Computed properties of PbTiTe3 (R3m)

The starting structure is that of Bi2Te3 (R-3m), with Bi replaced by equal parts of Pb and Ti in one ordered arrangement.

Method
We optimised the atoms and lattice with plane-wave rev-vdW-DF2 in Quantum ESPRESSO, keeping the symmetry.

Computing times, on virtual CPUs of a shared server
Method | k-points | One run
rev-vdW-DF2 (Quantum ESPRESSO) | 11×11×11 | 5.5 min on 16 CPUs
One run is the wall time to compute the 5-atom cell from scratch, at fixed geometry with those k-points, plus any analysis of its bands, orbitals and charges, which differs between methods.

The density of states is a broadened average over interpolated bands, and can be 20% or more from the value at the Fermi level itself. The k-mesh alone can make changes of about 3% in the density of states, so its trend here is hardly resolved.

Structure
data_PbTiTe3
_symmetry_space_group_name_H-M 'R3m'
_symmetry_Int_Tables_number 160
_cell_length_a 4.01
_cell_length_b 4.01
_cell_length_c 32.801
_cell_angle_alpha 90
_cell_angle_beta 90
_cell_angle_gamma 120
loop_
_atom_site_label
_atom_site_fract_x
_atom_site_fract_y
_atom_site_fract_z
Ti1 0 0 0.3992
Te1 0 0 0.7809
Te2 0 0 0.0162
Te3 0 0 0.2068
Pb1 0 0 0.5969

Properties
Property | rev-vdW-DF2
Formation energy (eV/atom) | −0.479
Volume per atom (Å³) | 30.45
Density of states at E_F (states/eV per atom) | 0.57

It has no band gap in rev-vdW-DF2, and the states at the Fermi level are mainly Ti d and Te p.